Crystal record: SrCuPtGe2 (I-4m2)

The starting structure is a calculated one from the Alexandria database (agm005015738).

r2SCAN: meta-GGA DFT, gave the structure
HSE06: hybrid DFT, relaxed for itself

Computing times, on virtual CPUs of a shared AMD EPYC server
Method | k-points | One run
r2SCAN | 10×10×10 | 89 s on 1 CPU
r2SCAN+SOC | 10×10×10 | 3.4 min on 1 CPU
HSE06 | 8×8×8 | 1.8 min on 6 CPUs
One run is the wall time to compute the 5-atom cell from scratch, at fixed geometry with those k-points, plus any analysis of its bands, orbitals and charges, which differs between methods.

The plasma energy is the unscreened one, from the bands' slopes on the Fermi surface, which was sampled on a fine grid of its own, and not on the k-mesh. It is not the plasmon's energy, which is shifted by transitions between bands. Among metals that have been measured, Drude fits to optical data mostly come within 10% of such values for simple and noble metals. They are up to about 40% lower for transition metals and their compounds, and lower still for strongly correlated ones. The mean over directions is a root mean square. Spin-orbit coupling can matter with Pt: in tests on metals with 5d elements, it lowered the plasma energy by 5% typically and 17% at most. The product ρλ of resistivity and mean free path follows from the Fermi surface alone, which was sampled on a fine grid of its own, and not on the k-mesh. It assumes one mean free path λ for all electrons, and gives neither ρ nor λ by itself. The smaller it is, the less resistivity a thin film's or wire's surfaces add. As a guide to real films it is rough: among metals that have been measured, fits to resistivity against thickness match it for some, and are larger for most, at times tenfold. The mean over directions is a harmonic one. Spin-orbit coupling can matter with Pt: in tests on W and Pt, it raised ρλ by 10 to 25%. HSE06 tends to make a metal's bands too wide and its moments too large, so a GGA is often nearer to measurement.

The crystal is tetragonal (I-4m2). Its primitive cell in fractional coordinates:
a, b, c = 4.321, 4.321, 6.001 Å; α, β, γ = 111.1°, 68.9°, 90°
Cu 0.75 0.75 0.5
Ge 0.3712 0.6288 0.2575
Ge 0.6288 0.3712 0.7425
Sr 0 0 0
Pt 0.25 0.25 0.5

At 0 K, PBEsol in a DFT program finds an imaginary vibration in a supercell of 135 atoms, which may only come from too few k-points, though HSE06 finds no imaginary vibration at the zone centre.

Method | Formation energy (eV/atom) | Volume per atom (Å³) | Drude plasma energy (mean over directions), in eV | Resistivity times mean free path, ρλ (mean over directions), in 10⁻¹⁶ Ω m²
r2SCAN | −0.600 | 19.29 | 5.46 | 12.1
HSE06 | −0.604 | 19.39 | n/a | n/a

It has no band gap in r2SCAN. It has none in HSE06 either.